Relaxed structures: Ta2NbN3

Films of Ta2NbN3 with (10-10) faces were cut to different thicknesses. Each has the bulk's composition, and bare surfaces. The in-plane lattice was held at the bulk's, and all atoms relaxed.

Ta2NbN3 (P-62c), relaxed in PBE (Quantum ESPRESSO):
{"group": "P-62c", "cell": {"a": 5.229, "c": 5.845}, "sites": [["N", "6g", 0, 0.3907, 0], ["Nb", "2c", "1/3", "2/3", 0.25], ["Ta", "2a", 0, 0, 0], ["Ta", "2d", "1/3", "2/3", 0.75]]}

The (10-10) surface of Ta2NbN3 (P-62c), 4.5 Å film, relaxed in PBE (Quantum ESPRESSO):
12
Lattice="5.229 0 0 0 5.8448 0 0 0 16.5449" pbc="T T F"
N 3.723 0.042 6.56
N 3.723 2.88 6.56
Nb 5.184 1.461 6.91
Ta 4.954 4.384 6.9
N 0.648 0 8.272
Ta 2.684 0 8.272
N 0.648 2.922 8.272
Ta 2.684 2.922 8.272
Ta 4.954 1.461 9.645
Nb 5.184 4.384 9.635
N 3.723 2.965 9.985
N 3.723 5.802 9.985

The (10-10) surface of Ta2NbN3 (P-62c), 9.1 Å film, relaxed in PBE (Quantum ESPRESSO):
24
Lattice="5.229 0 0 0 5.8448 0 0 0 21.0771" pbc="T T F"
N 3.825 0.009 6.479
N 3.825 2.914 6.479
Nb 5.1 1.461 6.915
Ta 5.022 4.384 6.961
Ta 2.625 0.021 8.163
Ta 2.625 2.902 8.163
N 0.604 0.003 8.348
N 0.604 2.919 8.348
Ta 5.21 1.461 9.826
Nb 5.218 4.384 9.826
N 3.587 2.925 9.976
N 3.587 5.842 9.976
N 0.972 0.002 11.101
N 0.972 2.92 11.101
Nb 2.603 1.461 11.251
Ta 2.596 4.384 11.251
N 3.218 2.926 12.729
N 3.218 5.842 12.729
Ta 0.011 2.943 12.914
Ta 0.011 5.824 12.914
Ta 2.408 1.461 14.116
Nb 2.486 4.384 14.162
N 1.211 2.931 14.598
N 1.211 5.836 14.598

The (10-10) surface of Ta2NbN3 (P-62c), 13.6 Å film, relaxed in PBE (Quantum ESPRESSO):
36
Lattice="5.229 0 0 0 5.8448 0 0 0 25.6094" pbc="T T F"
N 3.779 0.028 6.509
N 3.779 2.894 6.509
Nb 5.125 1.461 6.899
Ta 4.974 4.384 6.955
Ta 2.627 0.031 8.196
Ta 2.627 2.892 8.196
N 0.599 2.929 8.323
N 0.599 5.839 8.323
Ta 0.005 1.461 9.808
Nb 0.015 4.384 9.81
N 3.61 0.001 10.009
N 3.61 2.922 10.009
N 1.029 0.003 11.051
N 1.029 2.92 11.051
Nb 2.619 1.461 11.287
Ta 2.618 4.384 11.289
N 3.19 0 12.805
Ta 5.228 0 12.805
N 3.19 2.922 12.805
Ta 5.228 2.922 12.805
Ta 2.618 1.461 14.321
Nb 2.619 4.384 14.322
N 1.029 2.925 14.559
N 1.029 5.842 14.559
N 3.61 -0.001 15.6
N 3.61 2.923 15.6
Nb 0.015 1.461 15.8
Ta 0.005 4.384 15.801
N 0.599 0.006 17.286
N 0.599 2.916 17.286
Ta 2.627 2.953 17.414
Ta 2.627 5.814 17.414
Ta 4.974 1.461 18.654
Nb 5.125 4.384 18.71
N 3.779 2.95 19.101
N 3.779 5.817 19.101
